Relaxed structures: YTiGe

In YTiGe, every Y atom was replaced by La, Er or Lu. Each began in the structure of YTiGe, and the atoms and the lattice relaxed within its symmetry.

LuTiGe (P4/nmm), relaxed in PBEsol (VASP):
{"group": "P4/nmm", "origin": 2, "cell": {"a": 3.953, "c": 7.42}, "sites": [["Ge", "2c", 0.25, 0.25, 0.7476], ["Lu", "2c", 0.25, 0.25, 0.3431], ["Ti", "2a", 0.25, 0.75, 0]]}

LaTiGe (P4/nmm), held on the lattice of YTiGe, relaxed in PBEsol (VASP):
{"group": "P4/nmm", "origin": 2, "cell": {"a": 4.011, "c": 7.584}, "sites": [["Ge", "2c", 0.25, 0.25, 0.7782], ["La", "2c", 0.25, 0.25, 0.3615], ["Ti", "2a", 0.25, 0.75, 0]]}
